Relaxed structures: Y4AsPSe2

In Y4AsPSe2, one P atom in 4 was replaced by S, Sb or Te. All runs used one cell of 32 atoms, in which the atoms and the lattice relaxed.

Y4AsPSe2 (P2/m), relaxed in r2SCAN:
{"group": "P2/m", "cell": {"a": 7.034, "b": 4.061, "c": 7.097, "beta": 109.3}, "sites": [["As", "1a", 0, 0, 0], ["P", "1e", 0.5, 0.5, 0], ["Se", "1f", 0, 0.5, 0.5], ["Se", "1g", 0.5, 0, 0.5], ["Y", "2m", 0.2612, 0, 0.7689], ["Y", "2n", 0.2499, 0.5, 0.2341]]}

Y4AsPSe2 (P2/m), relaxed in PBEsol:
{"group": "P2/m", "cell": {"a": 6.951, "b": 4.013, "c": 6.998, "beta": 109.34}, "sites": [["As", "1a", 0, 0, 0], ["P", "1e", 0.5, 0.5, 0], ["Se", "1f", 0, 0.5, 0.5], ["Se", "1g", 0.5, 0, 0.5], ["Y", "2m", 0.2606, 0, 0.767], ["Y", "2n", 0.2507, 0.5, 0.2362]]}

Y4AsPSe2 (P2/m), relaxed in HSE06:
{"group": "P2/m", "cell": {"a": 7.014, "b": 4.049, "c": 7.07, "beta": 109.32}, "sites": [["As", "1a", 0, 0, 0], ["P", "1e", 0.5, 0.5, 0], ["Se", "1f", 0, 0.5, 0.5], ["Se", "1g", 0.5, 0, 0.5], ["Y", "2m", 0.2613, 0, 0.7688], ["Y", "2n", 0.2502, 0.5, 0.2344]]}

Y4AsPSe2 (P2/m), relaxed in HSE12s:
{"group": "P2/m", "cell": {"a": 7.015, "b": 4.05, "c": 7.067, "beta": 109.33}, "sites": [["As", "1a", 0, 0, 0], ["P", "1e", 0.5, 0.5, 0], ["Se", "1f", 0, 0.5, 0.5], ["Se", "1g", 0.5, 0, 0.5], ["Y", "2m", 0.2612, 0, 0.7685], ["Y", "2n", 0.2502, 0.5, 0.2346]]}

S substituting for P in Y4AsPSe2 (P2/m), 1 in 4, relaxed in r2SCAN:
{"group": "C2/m", "cell": {"a": 14.035, "b": 16.207, "c": 8.174, "beta": 124.94}, "sites": [["As", "8j", 0.2495, 0.1248, 0.0001], ["P", "2b", 0, 0.5, 0], ["P", "4g", 0, 0.2496, 0], ["S", "2a", 0, 0, 0], ["Se", "2c", 0, 0, 0.5], ["Se", "2d", 0, 0.5, 0.5], ["Se", "4h", 0, 0.2498, 0.5], ["Se", "8j", 0.2493, 0.1245, 0.4986], ["Y", "4i", 0.2418, 0.5, 0.2333], ["Y", "4i", 0.245, 0, 0.2359], ["Y", "8j", 0.004, 0.3748, 0.7701], ["Y", "8j", 0.0043, 0.1268, 0.7687], ["Y", "8j", 0.2416, 0.2503, 0.2334]]}

S substituting for P in Y4AsPSe2 (P2/m), 1 in 4, relaxed in PBEsol:
{"group": "C2/m", "cell": {"a": 13.865, "b": 16.011, "c": 8.069, "beta": 125.0}, "sites": [["As", "8j", 0.2496, 0.1248, 0.0001], ["P", "2b", 0, 0.5, 0], ["P", "4g", 0, 0.2497, 0], ["S", "2a", 0, 0, 0], ["Se", "2c", 0, 0, 0.5], ["Se", "2d", 0, 0.5, 0.5], ["Se", "4h", 0, 0.2496, 0.5], ["Se", "8j", 0.2495, 0.1247, 0.4991], ["Y", "4i", 0.2426, 0.5, 0.2356], ["Y", "4i", 0.2445, 0, 0.2371], ["Y", "8j", 0.0033, 0.3748, 0.7679], ["Y", "8j", 0.0035, 0.1262, 0.7674], ["Y", "8j", 0.2424, 0.2502, 0.2358]]}

S substituting for P in Y4AsPSe2 (P2/m), 1 in 4, relaxed in HSE06:
{"group": "C2/m", "cell": {"a": 13.989, "b": 16.151, "c": 8.148, "beta": 124.94}, "sites": [["As", "8j", 0.2496, 0.1248, 0.0001], ["P", "2b", 0, 0.5, 0], ["P", "4g", 0, 0.2496, 0], ["S", "2a", 0, 0, 0], ["Se", "2c", 0, 0, 0.5], ["Se", "2d", 0, 0.5, 0.5], ["Se", "4h", 0, 0.2499, 0.5], ["Se", "8j", 0.2493, 0.1245, 0.4987], ["Y", "4i", 0.2418, 0.5, 0.2334], ["Y", "4i", 0.2448, 0, 0.2359], ["Y", "8j", 0.0039, 0.3748, 0.7702], ["Y", "8j", 0.0043, 0.1267, 0.7689], ["Y", "8j", 0.2416, 0.2502, 0.2336]]}

Sb substituting for P in Y4AsPSe2 (P2/m), 1 in 4, relaxed in r2SCAN:
{"group": "C2/m", "cell": {"a": 14.173, "b": 16.369, "c": 8.212, "beta": 125.08}, "sites": [["As", "8j", 0.2498, 0.3748, 0.0006], ["P", "2b", 0, 0.5, 0], ["P", "4g", 0, 0.2507, 0], ["Sb", "2a", 0, 0, 0], ["Se", "2c", 0, 0, 0.5], ["Se", "2d", 0, 0.5, 0.5], ["Se", "4h", 0, 0.2554, 0.5], ["Se", "8j", 0.2496, 0.1253, 0.4998], ["Y", "4i", 0.2411, 0.5, 0.2336], ["Y", "4i", 0.2444, 0.5, 0.7545], ["Y", "8j", 0.0035, 0.376, 0.7718], ["Y", "8j", 0.0047, 0.1328, 0.7574], ["Y", "8j", 0.2407, 0.2502, 0.2326]]}

Sb substituting for P in Y4AsPSe2 (P2/m), 1 in 4, relaxed in PBEsol:
{"group": "C2/m", "cell": {"a": 14.003, "b": 16.175, "c": 8.1, "beta": 125.14}, "sites": [["As", "8j", 0.2498, 0.3748, 0.0005], ["P", "2b", 0, 0.5, 0], ["P", "4g", 0, 0.2508, 0], ["Sb", "2a", 0, 0, 0], ["Se", "2c", 0, 0, 0.5], ["Se", "2d", 0, 0.5, 0.5], ["Se", "4h", 0, 0.256, 0.5], ["Se", "8j", 0.2494, 0.1252, 0.4995], ["Y", "4i", 0.2418, 0.5, 0.2356], ["Y", "4i", 0.2439, 0.5, 0.7521], ["Y", "8j", 0.0028, 0.3761, 0.7695], ["Y", "8j", 0.004, 0.1329, 0.7551], ["Y", "8j", 0.2416, 0.2502, 0.235]]}

Sb substituting for P in Y4AsPSe2 (P2/m), 1 in 4, relaxed in HSE06:
{"group": "C2/m", "cell": {"a": 14.131, "b": 16.321, "c": 8.182, "beta": 125.09}, "sites": [["As", "8j", 0.2498, 0.3748, 0.0006], ["P", "2b", 0, 0.5, 0], ["P", "4g", 0, 0.2507, 0], ["Sb", "2a", 0, 0, 0], ["Se", "2c", 0, 0, 0.5], ["Se", "2d", 0, 0.5, 0.5], ["Se", "4h", 0, 0.2555, 0.5], ["Se", "8j", 0.2495, 0.1253, 0.4996], ["Y", "4i", 0.2409, 0.5, 0.2337], ["Y", "4i", 0.2442, 0.5, 0.7538], ["Y", "8j", 0.0034, 0.376, 0.7716], ["Y", "8j", 0.0046, 0.1328, 0.7571], ["Y", "8j", 0.2407, 0.2503, 0.2329]]}

Te substituting for P in Y4AsPSe2 (P2/m), 1 in 4, relaxed in r2SCAN:
{"group": "C2/m", "cell": {"a": 14.155, "b": 16.363, "c": 8.209, "beta": 125.02}, "sites": [["As", "8j", 0.2497, 0.125, 0.9994], ["P", "2b", 0, 0.5, 0], ["P", "4g", 0, 0.2505, 0], ["Se", "2c", 0, 0, 0.5], ["Se", "2d", 0, 0.5, 0.5], ["Se", "4h", 0, 0.2567, 0.5], ["Se", "8j", 0.2487, 0.1248, 0.4982], ["Te", "2a", 0, 0, 0], ["Y", "4i", 0.2406, 0.5, 0.7519], ["Y", "4i", 0.2412, 0.5, 0.2331], ["Y", "8j", 0.0037, 0.3757, 0.7732], ["Y", "8j", 0.0053, 0.1357, 0.7558], ["Y", "8j", 0.2398, 0.2505, 0.2317]]}

Te substituting for P in Y4AsPSe2 (P2/m), 1 in 4, relaxed in PBEsol:
{"group": "C2/m", "cell": {"a": 13.984, "b": 16.17, "c": 8.097, "beta": 125.11}, "sites": [["As", "8j", 0.2497, 0.125, 0.9996], ["P", "2b", 0, 0.5, 0], ["P", "4g", 0, 0.2506, 0], ["Se", "2c", 0, 0, 0.5], ["Se", "2d", 0, 0.5, 0.5], ["Se", "4h", 0, 0.2573, 0.5], ["Se", "8j", 0.2486, 0.1247, 0.4982], ["Te", "2a", 0, 0, 0], ["Y", "4i", 0.2406, 0.5, 0.7498], ["Y", "4i", 0.2421, 0.5, 0.2352], ["Y", "8j", 0.0028, 0.3759, 0.7706], ["Y", "8j", 0.0044, 0.1355, 0.7536], ["Y", "8j", 0.2409, 0.2505, 0.2344]]}

Te substituting for P in Y4AsPSe2 (P2/m), 1 in 4, relaxed in HSE06:
{"group": "C2/m", "cell": {"a": 14.106, "b": 16.308, "c": 8.181, "beta": 125.0}, "sites": [["As", "8j", 0.2496, 0.125, 0.9995], ["P", "2b", 0, 0.5, 0], ["P", "4g", 0, 0.2505, 0], ["Se", "2c", 0, 0, 0.5], ["Se", "2d", 0, 0.5, 0.5], ["Se", "4h", 0, 0.257, 0.5], ["Se", "8j", 0.2485, 0.1247, 0.498], ["Te", "2a", 0, 0, 0], ["Y", "4i", 0.2406, 0.5, 0.7516], ["Y", "4i", 0.241, 0.5, 0.233], ["Y", "8j", 0.0036, 0.3758, 0.7733], ["Y", "8j", 0.0052, 0.1359, 0.7559], ["Y", "8j", 0.2398, 0.2506, 0.2318]]}

Te substituting for P in Y4AsPSe2 (P2/m), 1 in 4, relaxed in HSE12s:
{"group": "C2/m", "cell": {"a": 14.109, "b": 16.312, "c": 8.179, "beta": 125.03}, "sites": [["As", "8j", 0.2496, 0.125, 0.9995], ["P", "2b", 0, 0.5, 0], ["P", "4g", 0, 0.2505, 0], ["Se", "2c", 0, 0, 0.5], ["Se", "2d", 0, 0.5, 0.5], ["Se", "4h", 0, 0.2569, 0.5], ["Se", "8j", 0.2486, 0.1247, 0.4982], ["Te", "2a", 0, 0, 0], ["Y", "4i", 0.2407, 0.5, 0.7514], ["Y", "4i", 0.2412, 0.5, 0.2333], ["Y", "8j", 0.0036, 0.3758, 0.7729], ["Y", "8j", 0.005, 0.1357, 0.7555], ["Y", "8j", 0.24, 0.2505, 0.2321]]}
